Relaxed structures: NbWGeSi3

One point defect at a time was put into NbWGeSi3: Ge-on-Si antisite (next to 4 Ge, 3 Nb, 1 Si and 2 W); Nb vacancy (next to 2 Ge and 8 Si); W vacancy (next to 4 Ge and 6 Si). The perfect cell has 24 atoms. Its lattice was held, and the atoms relaxed.

NbWGeSi3 (Pm), relaxed in PBEsol:
{"group": "Pm", "cell": {"a": 4.644, "b": 4.603, "c": 7.999, "beta": 90.59}, "sites": [["Ge", "1a", 0.0024, 0, 0.3339], ["Ge", "1b", 0.2471, 0.5, 0.584], ["Nb", "1b", 0.2537, 0.5, 0.2473], ["Nb", "1b", 0.7493, 0.5, 0.7518], ["Si", "1a", 0.4995, 0, 0.1627], ["Si", "1a", 0.5001, 0, 0.832], ["Si", "1a", 0.9951, 0, 0.6719], ["Si", "1b", 0.2514, 0.5, 0.92], ["Si", "1b", 0.7433, 0.5, 0.4146], ["Si", "1b", 0.7531, 0.5, 0.0829], ["W", "1a", 0.0004, 0, 0.9973], ["W", "1a", 0.5047, 0, 0.5016]]}

A neutral Ge-on-Si antisite (next to 4 Ge, 3 Nb, 1 Si and 2 W) in NbWGeSi3 (Pm), 24-atom cell, relaxed in PBEsol:
24
Lattice="-4.6435 4.6027 -0.0423 4.6435 4.6027 0.0423 4.6345 0 -7.9564" pbc="T T T"
Si 5.784 2.301 -7.313
Si 5.785 6.904 -7.282
Si 2.316 4.604 -6.675
Si 6.959 4.602 -6.632
Nb 3.451 2.301 -5.994
Nb 3.465 6.904 -5.998
Ge -0.026 4.581 -5.333
Ge 4.618 4.625 -5.29
Si 1.188 2.301 -4.672
Ge 1.17 6.904 -4.677
W 2.305 0.02 -3.959
W 2.305 4.583 -3.959
Ge 3.478 2.301 -3.276
Ge 3.502 6.904 -3.289
Si 0.024 4.606 -2.625
Si 4.667 4.6 -2.582
Nb 1.16 2.301 -1.976
Nb 1.165 6.904 -1.962
Si -2.321 4.602 -1.364
Si 2.322 4.604 -1.321
Si -1.169 2.301 -0.649
Si -1.166 6.904 -0.65
W -0.001 4.601 -0.021
W 4.642 4.604 0.021

A neutral Nb vacancy (next to 2 Ge and 8 Si) in NbWGeSi3 (Pm), 24-atom cell, relaxed in PBEsol:
23
Lattice="-4.6435 4.6027 -0.0423 4.6435 4.6027 0.0423 4.6345 0 -7.9564" pbc="T T T"
Si 5.791 6.904 -7.398
Si 5.791 2.301 -7.27
Si 2.305 4.612 -6.681
Si 6.949 4.593 -6.639
Nb 3.448 2.301 -5.988
Nb 3.458 6.904 -5.99
Ge -0.013 4.583 -5.325
Ge 4.631 4.622 -5.283
Si 1.169 2.301 -4.671
Si 1.187 6.904 -4.63
W 2.316 0.017 -3.968
W 2.316 4.586 -3.968
Ge 3.509 2.301 -3.284
Ge 3.393 6.904 -3.188
Si 4.702 4.514 -2.578
Si 0.059 4.691 -2.62
Nb 1.164 2.301 -1.979
Si -2.346 4.539 -1.378
Si 2.298 4.666 -1.335
Si -1.15 6.904 -0.69
Si -1.116 2.301 -0.633
W -0.022 4.589 -0.025
W 4.622 4.616 0.017

A neutral W vacancy (next to 4 Ge and 6 Si) in NbWGeSi3 (Pm), 24-atom cell, relaxed in PBEsol:
23
Lattice="-4.6435 4.6027 -0.0423 4.6435 4.6027 0.0423 4.6345 0 -7.9564" pbc="T T T"
Si 5.799 2.31 -7.273
Si 5.799 6.896 -7.273
Si 2.333 4.603 -6.697
Si 6.95 4.603 -6.629
Nb 3.493 2.282 -6.006
Nb 3.493 6.924 -6.006
Ge 0.005 4.603 -5.307
Ge 4.589 4.603 -5.243
Si 1.187 2.317 -4.665
Si 1.187 6.888 -4.665
W 6.948 4.603 -3.924
Ge 3.453 2.432 -3.326
Ge 3.453 6.773 -3.326
Si -0.02 4.603 -2.642
Si 4.752 4.603 -2.535
Nb 1.133 2.298 -1.967
Nb 1.133 6.908 -1.967
Si -2.301 4.603 -1.366
Si 2.306 4.603 -1.33
Si -1.18 2.309 -0.667
Si -1.18 6.896 -0.667
W 0.001 4.603 -0.019
W 4.64 4.603 0.028
